Relaxed structures: Ga7AlN8

The amount of C in Ga7AlN8 was varied, by putting it in place of one N atom (site 6 of 8) in cells of 48 and 16 atoms. In each cell the atoms and the lattice relaxed.

Ga7AlN8 (P3m1), relaxed in SG4 (VASP):
{"group": "P3m1", "cell": {"a": 3.168, "c": 20.61}, "sites": [["Al", "1a", 0, 0, 0.8744], ["Ga", "1a", 0, 0, 0.1233], ["Ga", "1a", 0, 0, 0.3748], ["Ga", "1a", 0, 0, 0.6262], ["Ga", "1c", "2/3", "1/3", 0.249], ["Ga", "1c", "2/3", "1/3", 0.5005], ["Ga", "1c", "2/3", "1/3", 0.752], ["Ga", "1c", "2/3", "1/3", 0.9977], ["N", "1a", 0, 0, 0.218], ["N", "1a", 0, 0, 0.4694], ["N", "1a", 0, 0, 0.7208], ["N", "1a", 0, 0, 0.9662], ["N", "1c", "2/3", "1/3", 0.0923], ["N", "1c", "2/3", "1/3", 0.3437], ["N", "1c", "2/3", "1/3", 0.5951], ["N", "1c", "2/3", "1/3", 0.8468]]}

C substituting for N (site 6 of 8) in Ga7AlN8 (P3m1), 4.17% C, relaxed in r2SCAN (our DFT code):
{"group": "P31m", "cell": {"a": 5.498, "c": 20.733}, "sites": [["Al", "3c", 0, 0.333, 0.8754], ["C", "1a", 0, 0, 0.594], ["Ga", "1a", 0, 0, 0.2485], ["Ga", "1a", 0, 0, 0.4998], ["Ga", "1a", 0, 0, 0.7525], ["Ga", "1a", 0, 0, 0.9981], ["Ga", "2b", "1/3", "2/3", 0.2482], ["Ga", "2b", "1/3", "2/3", 0.4998], ["Ga", "2b", "1/3", "2/3", 0.7537], ["Ga", "2b", "1/3", "2/3", 0.998], ["Ga", "3c", 0, 0.3326, 0.6277], ["Ga", "3c", 0, 0.3333, 0.1231], ["Ga", "3c", 0, 0.3341, 0.3736], ["N", "1a", 0, 0, 0.0922], ["N", "1a", 0, 0, 0.3428], ["N", "1a", 0, 0, 0.8473], ["N", "2b", "1/3", "2/3", 0.0922], ["N", "2b", "1/3", "2/3", 0.3423], ["N", "2b", "1/3", "2/3", 0.595], ["N", "2b", "1/3", "2/3", 0.848], ["N", "3c", 0, 0.3331, 0.9665], ["N", "3c", 0, 0.3332, 0.2173], ["N", "3c", 0, 0.3357, 0.4676], ["N", "3c", 0, 0.3358, 0.7222]]}

C substituting for N (site 6 of 8) in Ga7AlN8 (P3m1), 4.17% C, relaxed in PBEsol (our DFT code):
{"group": "P31m", "cell": {"a": 5.498, "c": 20.739}, "sites": [["Al", "3c", 0, 0.3329, 0.1247], ["C", "1a", 0, 0, 0.406], ["Ga", "1a", 0, 0, 0.0018], ["Ga", "1a", 0, 0, 0.2476], ["Ga", "1a", 0, 0, 0.5], ["Ga", "1a", 0, 0, 0.7514], ["Ga", "2b", "1/3", "2/3", 0.0019], ["Ga", "2b", "1/3", "2/3", 0.2464], ["Ga", "2b", "1/3", "2/3", 0.5001], ["Ga", "2b", "1/3", "2/3", 0.7517], ["Ga", "3c", 0, 0.3324, 0.3724], ["Ga", "3c", 0, 0.3333, 0.8768], ["Ga", "3c", 0, 0.3341, 0.6263], ["N", "1a", 0, 0, 0.1529], ["N", "1a", 0, 0, 0.6572], ["N", "1a", 0, 0, 0.9078], ["N", "2b", "1/3", "2/3", 0.1521], ["N", "2b", "1/3", "2/3", 0.405], ["N", "2b", "1/3", "2/3", 0.6577], ["N", "2b", "1/3", "2/3", 0.9078], ["N", "3c", 0, 0.3331, 0.0334], ["N", "3c", 0, 0.3331, 0.7826], ["N", "3c", 0, 0.3356, 0.5324], ["N", "3c", 0, 0.3358, 0.2779]]}

C substituting for N (site 6 of 8) in Ga7AlN8 (P3m1), 4.17% C, relaxed in SG4 (VASP):
{"group": "P31m", "cell": {"a": 5.488, "c": 20.697}, "sites": [["Al", "3c", 0, 0.3329, 0.1247], ["C", "1a", 0, 0, 0.406], ["Ga", "1a", 0, 0, 0.0019], ["Ga", "1a", 0, 0, 0.2477], ["Ga", "1a", 0, 0, 0.5], ["Ga", "1a", 0, 0, 0.7515], ["Ga", "2b", "1/3", "2/3", 0.002], ["Ga", "2b", "1/3", "2/3", 0.2463], ["Ga", "2b", "1/3", "2/3", 0.5001], ["Ga", "2b", "1/3", "2/3", 0.7518], ["Ga", "3c", 0, 0.3323, 0.3724], ["Ga", "3c", 0, 0.3333, 0.8769], ["Ga", "3c", 0, 0.3341, 0.6263], ["N", "1a", 0, 0, 0.1529], ["N", "1a", 0, 0, 0.6572], ["N", "1a", 0, 0, 0.9078], ["N", "2b", "1/3", "2/3", 0.152], ["N", "2b", "1/3", "2/3", 0.405], ["N", "2b", "1/3", "2/3", 0.6577], ["N", "2b", "1/3", "2/3", 0.9078], ["N", "3c", 0, 0.3331, 0.0334], ["N", "3c", 0, 0.3331, 0.7827], ["N", "3c", 0, 0.3356, 0.5323], ["N", "3c", 0, 0.3359, 0.2779]]}

C substituting for N (site 6 of 8) in Ga7AlN8 (P3m1), 4.17% C, relaxed in r2SCAN+rVV10 (our DFT code):
{"group": "P31m", "cell": {"a": 5.487, "c": 20.691}, "sites": [["Al", "3c", 0, 0.6671, 0.1247], ["C", "1a", 0, 0, 0.406], ["Ga", "1a", 0, 0, 0.0019], ["Ga", "1a", 0, 0, 0.2476], ["Ga", "1a", 0, 0, 0.5002], ["Ga", "1a", 0, 0, 0.7514], ["Ga", "2b", "1/3", "2/3", 0.002], ["Ga", "2b", "1/3", "2/3", 0.2464], ["Ga", "2b", "1/3", "2/3", 0.5002], ["Ga", "2b", "1/3", "2/3", 0.7517], ["Ga", "3c", 0, 0.6659, 0.6263], ["Ga", "3c", 0, 0.6667, 0.8768], ["Ga", "3c", 0, 0.6674, 0.3724], ["N", "1a", 0, 0, 0.1528], ["N", "1a", 0, 0, 0.6572], ["N", "1a", 0, 0, 0.9078], ["N", "2b", "1/3", "2/3", 0.152], ["N", "2b", "1/3", "2/3", 0.405], ["N", "2b", "1/3", "2/3", 0.6577], ["N", "2b", "1/3", "2/3", 0.9078], ["N", "3c", 0, 0.6641, 0.2779], ["N", "3c", 0, 0.6643, 0.5324], ["N", "3c", 0, 0.6668, 0.7827], ["N", "3c", 0, 0.6669, 0.0335]]}

C substituting for N (site 6 of 8) in Ga7AlN8 (P3m1), 12.5% C, spin-polarized, relaxed in r2SCAN (our DFT code):
16
Lattice="3.1711 0 0 -1.5856 2.7463 0 0 0 20.9385" pbc="T T T"
N 1.586 0.915 1.925
Ga 0 0 2.575
N 0 0 4.522
Ga 1.586 0.915 5.175
N 1.586 0.915 7.119
Ga 0 0 7.777
N 0 0 9.716
Ga 1.586 0.915 10.404
C 1.586 0.915 12.405
Ga 0 0 13.234
N 0 0 15.185
Ga 1.586 0.915 15.838
N 1.586 0.915 17.792
Al 0 0 18.371
N 0 0 20.256
Ga 1.586 0.915 20.917

C substituting for N (site 6 of 8) in Ga7AlN8 (P3m1), 12.5% C, spin-polarized, relaxed in PBEsol (our DFT code):
16
Lattice="3.17 0 0 -1.585 2.7453 0 0 0 20.9427" pbc="T T T"
N 1.585 0.915 1.926
Ga 0 0 2.575
N 0 0 4.523
Ga 1.585 0.915 5.178
N 1.585 0.915 7.122
Ga 0 0 7.785
N 0 0 9.72
Ga 1.585 0.915 10.418
C 1.585 0.915 12.409
Ga 0 0 13.232
N 0 0 15.184
Ga 1.585 0.915 15.836
N 1.585 0.915 17.791
Al 0 0 18.369
N 0 0 20.261
Ga 1.585 0.915 20.92

C substituting for N (site 6 of 8) in Ga7AlN8 (P3m1), 12.5% C, spin-polarized, relaxed in r2SCAN+rVV10 (our DFT code):
16
Lattice="3.1642 0 0 -1.5821 2.7403 0 0 0 20.9032" pbc="T T T"
N 1.582 0.913 1.923
Ga 0 0 2.572
N 0 0 4.515
Ga 1.582 0.913 5.167
N 1.582 0.913 7.107
Ga 0 0 7.764
N 0 0 9.699
Ga 1.582 0.913 10.387
C 1.582 0.913 12.383
Ga 0 0 13.212
N 0 0 15.158
Ga 1.582 0.913 15.811
N 1.582 0.913 17.761
Al 0 0 18.34
N 0 0 20.222
Ga 1.582 0.913 20.883
